Computed properties of CaAgPO4 (I-4)

This crystal was built from CaAgAsO4 (I-4) by replacing As by P.

Method
We optimised the atoms and lattice with plane-wave PBEsol in our DFT code, keeping the symmetry. For comparison we relaxed it with the hybrid HSE06 (VASP), the machine-learned potential MACE-MPA-0 and r2SCAN (our DFT code).

Computing times, on virtual CPUs of a shared AMD EPYC server
Method | k-points | One run
PBEsol (our DFT code) | 6×6×6 | 24 s on 1 CPU
r2SCAN (our DFT code) | 6×6×6 | 20 s on 1 CPU
B1WC (VASP) | 3×3×3 | not given
HSE06 (VASP) | 3×3×3 | not given
HSE06 (our DFT code) | 3×3×3 | 33 s on 1 CPU
RPA@r2SCAN (VASP) | n/a | not given
MACE-MPA-0 | n/a | under 1 s on 1 CPU
One run is the wall time to compute the 7-atom cell from scratch, at fixed geometry with those k-points, plus any analysis of its bands, orbitals and charges, which differs between methods. Semilocal runs correct the energies, forces and stresses of B1WC (VASP), HSE06 (VASP) and HSE06 (our DFT code) for a coarse k-mesh, and a single run's time leaves them out. The RPA's time for a cell covers about twenty starts of its program, on the primitive cell and several k-meshes, which count as one run.

The formation energy's elemental references include orthorhombic P. The HSE06 k-mesh is coarse, which can put its gap about 0.05 eV off.

Properties
Band gap (eV): PBEsol gives 2.26, HSE06 gives 4.09, r2SCAN gives 2.73
Formation energy (eV/atom): PBEsol gives −2.161, HSE06 gives −2.303, MACE-MPA-0 gives −2.302, r2SCAN gives −2.308
Volume per atom (Å³): PBEsol gives 16.29, HSE06 gives 16.80, MACE-MPA-0 gives 17.34, r2SCAN gives 16.52
Mean static permittivity: PBEsol gives 7.0, r2SCAN gives 6.6
Bulk modulus (GPa): PBEsol gives 61, MACE-MPA-0 gives 54, r2SCAN gives 60
Harmonic-mean electron mass (m_e): PBEsol gives 0.563, HSE06 gives 0.566, r2SCAN gives 0.569

In PBEsol the gap is indirect; the valence edge is mainly Ag d and O p; the conduction edge is mainly Ag s, Ca s and O s. TM in the program VASP has no result, as it relaxes the parent to another structure. The cohesive energies that follow leave out zero-point motion and spin-orbit coupling. Auxiliary-field quantum Monte Carlo (AFQMC, in our DFT code with VASP) gives a cohesive energy of 5.06 ± 0.08 eV/atom at the PBEsol geometry, while PBEsol gives 5.37, r2SCAN gives 5.09, Hartree-Fock gives 3.23 and the RPA on Hartree-Fock's orbitals gives 4.69.

Stability
At 0 K, PBEsol finds no imaginary vibration at the zone centre. The RPA's numerical error is about 5 meV per atom in a crystal with a clear gap and 15 in one without, or at times three times that, so it doesn't resolve smaller differences. In RPA@r2SCAN (VASP), at the PBEsol geometry and so with some strain energy, this crystal's formation energy from the elements is −2.299 eV/atom.

Structure
Tetragonal, I-4 (No. 82), with a = 5.406 Å, c = 7.801 Å
O 8g (0.340, 0.176, 0.138)
Ca 2b (0, 0, 1/2)
P 2d (1/2, 0, 1/4)
Ag 2a (0, 0, 0)

Ca has 4 O at 2.23 Å; Ag has 4 O at 2.34 Å; P has 4 O at 1.55 Å.